Crystal record: ZrSPo (Pnma)

ZrSPo was built from ZrSSe (Pmn21) by replacing Se by Po.

We optimised the atoms and lattice with plane-wave r2SCAN+D3(BJ), keeping the symmetry. For comparison we relaxed it with the hybrid HSE06+D3(BJ), rVV10 and the machine-learned potential PET-MAD-S 1.6+D3(BJ).

Computing times, on virtual CPUs of a shared AMD EPYC server
Method | k-points | One run
r2SCAN+D3(BJ) | 7×4×2 | 96 s on 2 CPUs
rVV10 | 7×4×2 | 68 s on 2 CPUs
r2SCAN+rVV10 | 7×4×2 | 60 s on 2 CPUs
HISS | 5×3×2 | 3.8 min on 4 CPUs
HSE06+D3(BJ) | 5×3×2 | 2.1 min on 4 CPUs
PET-MAD-S 1.6+D3(BJ) | n/a | under 1 s on 1 CPU
One run is the wall time to compute the 12-atom cell from scratch, at fixed geometry with those k-points, plus any analysis of its bands, orbitals and charges, which differs between methods. Semilocal runs correct the energies, forces and stresses of HISS and HSE06+D3(BJ) for a coarse k-mesh, and a single run's time leaves them out.

The formation energy's elemental references include the S8 molecule. HSE06+D3(BJ): In tests on layered crystals, this functional made a layer's own lattice about 1% too small, and put the layers about 3% too close.

{"space_group": "Pnma (No. 62)", "abc_angstrom": [6.627, 3.859, 13.303], "angles": [90, 90, 90], "sites": [["S", "4c", 0.0931, 0.25, 0.6017], ["Po", "4c", 0.4223, 0.25, 0.3526], ["Zr", "4c", 0.233, 0.75, 0.4991]]}

Zr has 3 Po at 3.02 and 3 S at 2.54 Å.

At 0 K, rVV10 finds no imaginary vibration at the zone centre.

Property | r2SCAN+D3(BJ) | HSE06+D3(BJ) | rVV10 | PET-MAD-S 1.6+D3(BJ)
Formation energy (eV/atom) | −1.323 | −1.307 | −1.127 | n/a
Volume per atom (Å³) | 28.35 | 26.09 | 28.78 | 28.05
Bulk modulus (GPa) | 29 | n/a | 29 | 28
Shear modulus (GPa) | 17 | n/a | 14 | 14
Highest TO phonon at Γ (cm⁻¹) | n/a | n/a | 299 | 321

It has no band gap in r2SCAN+D3(BJ). It has none in HISS or HSE06+D3(BJ) either.